Relaxed structures: Ga5N3P2

One point defect at a time was put into Ga5N3P2: Ga vacancy (site 2 of 5); P-on-Ga antisite (site 3 of 5). The perfect cell has 30 atoms. Its lattice was held, and the atoms relaxed.

A neutral Ga vacancy (site 2 of 5) in Ga5N3P2 (R3m), 30-atom cell, relaxed in r2SCAN:
29
Lattice="0 -5.969 0 5.1693 -2.9845 0 -1.7231 0.9948 14.235" pbc="T T T"
Ga 3.445 -5.928 0.215
Ga 1.762 -3.007 0.215
Ga 5.134 -3.004 0.215
N 3.448 -3.98 0.512
N 0.001 -3.979 0.686
N 1.723 -0.996 0.686
Ga 0 -3.979 2.631
Ga 1.723 -0.995 2.631
N 3.447 -7.54 3.282
N 1.361 -5.184 3.282
N 0.361 -2.198 3.282
Ga 3.447 -7.956 5.045
Ga 1.722 -4.976 5.045
Ga -0.002 -1.989 5.045
P 3.446 -5.947 6.214
P 1.742 -2.995 6.207
P -0.019 -0.011 6.214
Ga 3.446 -5.954 8.515
Ga 1.736 -2.992 8.504
Ga -0.013 -0.007 8.515
P 0.003 -3.977 9.551
P 3.442 -3.977 9.585
P 1.723 -0.999 9.551
Ga 0.006 -3.976 11.958
Ga 3.44 -3.976 11.972
Ga 1.723 -1.002 11.958
N 3.459 -7.95 12.439
N 1.721 -4.99 12.439
N -0.01 -1.984 12.438

A neutral Ga vacancy (site 2 of 5) in Ga5N3P2 (R3m), 30-atom cell, relaxed in PBEsol:
29
Lattice="0 -5.9496 0 5.1525 -2.9748 0 -1.7175 0.9916 14.2641" pbc="T T T"
Ga 3.434 -5.91 0.217
Ga 1.756 -2.997 0.217
Ga 5.118 -2.994 0.217
N 3.437 -3.968 0.507
N 0.001 -3.966 0.686
N 1.718 -0.993 0.686
Ga 0 -3.966 2.634
Ga 1.717 -0.992 2.634
N 3.436 -7.525 3.28
N 1.365 -5.162 3.28
N 0.351 -2.186 3.279
Ga 1.72 -4.959 5.044
Ga -0.007 -1.979 5.043
Ga 3.437 -1.985 5.044
P 3.434 -5.931 6.23
P 1.732 -2.983 6.22
P -0.017 -0.009 6.23
Ga 3.435 -5.932 8.529
Ga 1.732 -2.983 8.512
Ga -0.015 -0.008 8.529
P 0.005 -3.963 9.585
P 3.429 -3.963 9.622
P 1.717 -0.997 9.585
Ga 0.009 -3.962 11.992
Ga 3.427 -3.962 12.008
Ga 1.718 -1.001 11.992
N 3.45 -7.922 12.466
N 1.716 -4.976 12.466
N -0.011 -1.977 12.466

A neutral P-on-Ga antisite (site 3 of 5) in Ga5N3P2 (R3m), 30-atom cell, relaxed in r2SCAN:
30
Lattice="0 -5.969 0 5.1693 -2.9845 0 -1.7231 0.9948 14.235" pbc="T T T"
Ga 3.474 -6.003 0.194
Ga 1.766 -2.992 0.194
Ga 0.037 -0.021 0.183
N 0.043 -4.003 0.729
N 3.488 -4.004 0.729
N 1.765 -1.019 0.851
Ga 3.539 -4.088 2.665
Ga 0.141 -4.005 2.665
Ga 1.659 -0.958 2.854
N 1.807 -4.901 3.259
N 3.832 -2.212 3.311
N -0.021 -2.099 3.259
P 3.132 -1.808 4.817
Ga 1.643 -4.904 5.199
Ga -0.101 -1.955 5.199
P -0.289 0.167 6.015
P 3.334 -6.057 6.181
P 1.743 -2.843 6.181
Ga -0.056 0.032 8.391
Ga 3.443 -5.98 8.539
Ga 1.731 -2.976 8.539
P 0.001 -3.997 9.517
P 3.462 -3.972 9.517
P 1.665 -0.961 9.484
Ga 0.023 -3.994 11.885
Ga 3.47 -3.992 11.885
Ga 1.73 -0.999 11.864
N 1.74 -4.993 12.467
N 0.025 -1.995 12.467
N 3.471 -2.004 12.455

A neutral P-on-Ga antisite (site 3 of 5) in Ga5N3P2 (R3m), 30-atom cell, relaxed in PBEsol (doubtful: the cell's symmetry or starting geometry may have kept it from a lower structure):
30
Lattice="0 -5.9496 0 5.1525 -2.9748 0 -1.7175 0.9916 14.2641" pbc="T T T"
Ga 3.436 -5.954 0.153
Ga 1.722 -2.973 0.153
Ga -0.003 0.001 0.157
N 0.002 -3.966 0.731
N 3.435 -3.968 0.731
N 1.719 -0.993 0.732
Ga 3.437 -4.03 2.662
Ga 0.056 -3.937 2.662
Ga 1.668 -0.963 2.663
N 1.72 -4.959 3.241
N 0.003 -1.985 3.241
N 3.44 -1.986 3.293
P 3.432 -1.982 5.036
Ga 1.718 -4.957 5.185
Ga 0 -1.984 5.185
P 3.435 -6.093 6.197
P 1.842 -2.903 6.197
P -0.126 0.073 6.191
Ga 3.434 -5.941 8.548
Ga 1.709 -2.979 8.548
Ga -0.001 0 8.543
P -0.007 -3.968 9.56
P 3.433 -3.959 9.56
P 1.718 -0.992 9.551
Ga -0.002 -3.968 11.911
Ga 3.435 -3.964 11.911
Ga 1.719 -0.992 11.904
N 1.717 -4.96 12.472
N 0.001 -1.982 12.472
N 3.433 -1.982 12.48
